Monoclinic Sc6Zn6SnSi2 from first principles

Sc6Zn6SnSi2 was built from Sc2Zn2Sn (Cmmm) by replacing 66.7% of the Sn by Si in an ordered pattern.

VASP relaxed the cell in r2SCAN, with PBE PAW potentials (Si, Sc_sv, Zn, Sn_d), a 450 eV cutoff, Gaussian smearing of 0.1 eV. That geometry also served for all-electron WC (FLEUR). A copy was also relaxed with PBEsol (GPAW) and LDA (VASP).

Computing times, on virtual CPUs of a shared Intel Xeon server
Method | k-points | One run
r2SCAN (VASP) | 6×4×4 | not given
PBEsol (GPAW) | 6×4×4 | 17 min on 8 CPUs
LDA (VASP) | 6×4×4 | not given
WC (FLEUR) | 6×4×4 | not given
One run is the wall time to compute the 15-atom cell from scratch, at fixed geometry with those k-points, plus any analysis of its bands, orbitals and charges, which differs between methods.

Optical values are for the mean permittivity over polarisations, from direct transitions, broadened by 0.1 eV or more, and lack excitons, local fields and phonons. They have a k-mesh of their own (8×6×6), which can leave them a few per cent off. Free electrons have Gaussian fillings of 0.2 eV here, and an assumed damping of 0.1 eV. In tests on known metals, the reflectance of orange or red light was typically 5 points off, but up to 30 in coloured ones such as copper and gold. In tests on known crystals, the index and extinction at 193 nm were typically 0.1 off, and at times 0.6. The density of states is a broadened average over interpolated bands, and can be 20% or more from the value at the Fermi level itself.

Monoclinic, C2/m (No. 12), with a = 7.677 Å, b = 13.155 Å, c = 5.291 Å, β = 93.9°
Sc 4h (0, 0.1189, 1/2), 8j (0.343, 0.1146, 0.181)
Zn 8j (0.180, 0.3001, 0.320), 4g (0, 0.2061, 0)
Si 4i (0.677, 0, 0.322)
Sn 2a (0, 0, 0)

Formation energy (eV/atom): r2SCAN gives −0.461, PBEsol gives −0.476, LDA gives −0.499
Volume per atom (Å³): r2SCAN gives 17.77, PBEsol gives 17.20, LDA gives 16.66
Reflectance at 589 nm (%): r2SCAN gives 49.5, PBEsol gives 50.5
Refractive index at 589 nm: r2SCAN gives 3.10, PBEsol gives 3.11
Extinction coefficient at 193 nm: r2SCAN gives 2.28, PBEsol gives 2.38
Density of states within 0.4 eV of E_F (states/eV per atom): r2SCAN gives 0.63, PBEsol gives 0.68, LDA gives 0.67, WC gives 0.70

It has no band gap in r2SCAN, and the states at the Fermi level are mainly Sc d.

Its r2SCAN energy of mixing from Sc2Zn2Sn and Sc2Zn2Si in the Cmmm structure is +11 meV/atom.